Relaxed structures: SiGeO4

The amount of Ga in strained SiGeO4 was varied, by putting it in place of one Ge atom in cells of 48 and 24 atoms. In each cell the atoms and the lattice normal to the strained plane relaxed.

SiGeO4 (Cmmm), under -2.25% of biaxial strain in the (001) plane ({001} on the underlying tetragonal axes), relaxed in LDA (Quantum ESPRESSO):
{"group": "Cmmm", "cell": {"a": 5.926, "b": 5.991, "c": 2.788}, "sites": [["Ge", "2c", 0, 0.5, 0.5], ["O", "4g", 0.2044, 0.5, 0], ["O", "4j", 0, 0.1872, 0.5], ["Si", "2a", 0, 0, 0]]}

SiGeO4 (Cmmm), under -2.25% of biaxial strain in the (001) plane ({001} on the underlying tetragonal axes), relaxed in MS2 (GPAW):
{"group": "Cmmm", "cell": {"a": 5.926, "b": 5.991, "c": 2.831}, "sites": [["Ge", "2c", 0, 0.5, 0.5], ["O", "4g", 0.204, 0.5, 0], ["O", "4j", 0, 0.1875, 0.5], ["Si", "2a", 0, 0, 0]]}

SiGeO4 (Cmmm), under -2.25% of biaxial strain in the (001) plane ({001} on the underlying tetragonal axes), relaxed in AM05 (SIESTA):
{"group": "Cmmm", "cell": {"a": 5.926, "b": 5.991, "c": 2.854}, "sites": [["Ge", "2c", 0, 0.5, 0.5], ["O", "4g", 0.2049, 0.5, 0], ["O", "4j", 0, 0.1868, 0.5], ["Si", "2a", 0, 0, 0]]}

Ga substituting for Ge in SiGeO4 (Cmmm), under -2.25% of biaxial strain in the (001) plane ({001} on the underlying tetragonal axes), 12.5% Ga, relaxed in PBEsol (VASP):
{"group": "Fmmm", "cell": {"a": 11.322, "b": 11.852, "c": 11.983}, "sites": [["Ga", "4b", 0, 0, 0.5], ["Ge", "4a", 0, 0, 0], ["Ge", "8c", 0, 0.25, 0.25], ["Ge", "8f", 0.25, 0.25, 0.25], ["Ge", "8g", 0.2488, 0, 0.5], ["O", "8i", 0, 0, 0.1541], ["O", "8i", 0, 0, 0.3398], ["O", "16j", 0.25, 0.25, 0.0945], ["O", "16m", 0, 0.2497, 0.4061], ["O", "16n", 0.2499, 0, 0.1566], ["O", "16o", 0.1251, 0.1027, 0], ["O", "16o", 0.1286, 0.1043, 0.5], ["O", "32p", 0.125, 0.148, 0.2492], ["Si", "16n", 0.1242, 0, 0.25], ["Si", "16o", 0.1255, 0.2491, 0.5]]}

Ga substituting for Ge in SiGeO4 (Cmmm), under -2.25% of biaxial strain in the (001) plane ({001} on the underlying tetragonal axes), 12.5% Ga, relaxed in AM05 (SIESTA):
{"group": "Fmmm", "cell": {"a": 11.437, "b": 11.852, "c": 11.983}, "sites": [["Ga", "4b", 0, 0, 0.5], ["Ge", "4a", 0, 0, 0], ["Ge", "8c", 0, 0.25, 0.25], ["Ge", "8f", 0.25, 0.25, 0.25], ["Ge", "8g", 0.2487, 0, 0.5], ["O", "8i", 0, 0, 0.1545], ["O", "8i", 0, 0, 0.3398], ["O", "16j", 0.25, 0.25, 0.0941], ["O", "16m", 0, 0.2498, 0.4065], ["O", "16n", 0.2499, 0, 0.157], ["O", "16o", 0.1252, 0.103, 0], ["O", "16o", 0.1281, 0.1044, 0.5], ["O", "32p", 0.125, 0.1477, 0.2491], ["Si", "16n", 0.1241, 0, 0.2502], ["Si", "16o", 0.1255, 0.2491, 0.5]]}

Ga substituting for Ge in SiGeO4 (Cmmm), under -2.25% of biaxial strain in the (001) plane ({001} on the underlying tetragonal axes), 25% Ga, relaxed in PBEsol (VASP):
{"group": "Immm", "cell": {"a": 5.926, "b": 5.991, "c": 11.346}, "sites": [["Ga", "2d", 0, 0.5, 0], ["Ge", "2b", 0, 0.5, 0.5], ["Ge", "4j", 0, 0.5, 0.2484], ["O", "4g", 0, 0.1848, 0], ["O", "4h", 0, 0.1873, 0.5], ["O", "8l", 0, 0.1881, 0.2475], ["O", "8m", 0.2034, 0.5, 0.3751], ["O", "8m", 0.2101, 0.5, 0.129], ["Si", "4i", 0, 0, 0.1222], ["Si", "4i", 0, 0, 0.373]]}

Ga substituting for Ge in SiGeO4 (Cmmm), under -2.25% of biaxial strain in the (001) plane ({001} on the underlying tetragonal axes), 25% Ga, relaxed in LDA (Quantum ESPRESSO):
{"group": "Immm", "cell": {"a": 5.926, "b": 5.991, "c": 11.195}, "sites": [["Ga", "2d", 0, 0.5, 0], ["Ge", "2b", 0, 0.5, 0.5], ["Ge", "4j", 0, 0.5, 0.2484], ["O", "4g", 0, 0.1845, 0], ["O", "4h", 0, 0.1871, 0.5], ["O", "8l", 0, 0.1879, 0.2475], ["O", "8m", 0.2035, 0.5, 0.3751], ["O", "8m", 0.2105, 0.5, 0.1289], ["Si", "4i", 0, 0, 0.1223], ["Si", "4i", 0, 0, 0.3731]]}

Ga substituting for Ge in SiGeO4 (Cmmm), under -2.25% of biaxial strain in the (001) plane ({001} on the underlying tetragonal axes), 25% Ga, relaxed in MS2 (GPAW):
{"group": "Immm", "cell": {"a": 5.926, "b": 5.991, "c": 11.399}, "sites": [["Ga", "2d", 0, 0.5, 0], ["Ge", "2b", 0, 0.5, 0.5], ["Ge", "4j", 0, 0.5, 0.249], ["O", "4g", 0, 0.1831, 0], ["O", "4h", 0, 0.1871, 0.5], ["O", "8l", 0, 0.1882, 0.2473], ["O", "8m", 0.2029, 0.5, 0.3752], ["O", "8m", 0.2107, 0.5, 0.13], ["Si", "4i", 0, 0, 0.1222], ["Si", "4i", 0, 0, 0.3728]]}

Ga substituting for Ge in SiGeO4 (Cmmm), under -2.25% of biaxial strain in the (001) plane ({001} on the underlying tetragonal axes), 25% Ga, relaxed in AM05 (SIESTA):
{"group": "Immm", "cell": {"a": 5.926, "b": 5.991, "c": 11.456}, "sites": [["Ga", "2d", 0, 0.5, 0], ["Ge", "2b", 0, 0.5, 0.5], ["Ge", "4j", 0, 0.5, 0.2483], ["O", "4g", 0, 0.1847, 0], ["O", "4h", 0, 0.1866, 0.5], ["O", "8l", 0, 0.1873, 0.2474], ["O", "8m", 0.2039, 0.5, 0.375], ["O", "8m", 0.2103, 0.5, 0.1285], ["Si", "4i", 0, 0, 0.1219], ["Si", "4i", 0, 0, 0.3729]]}
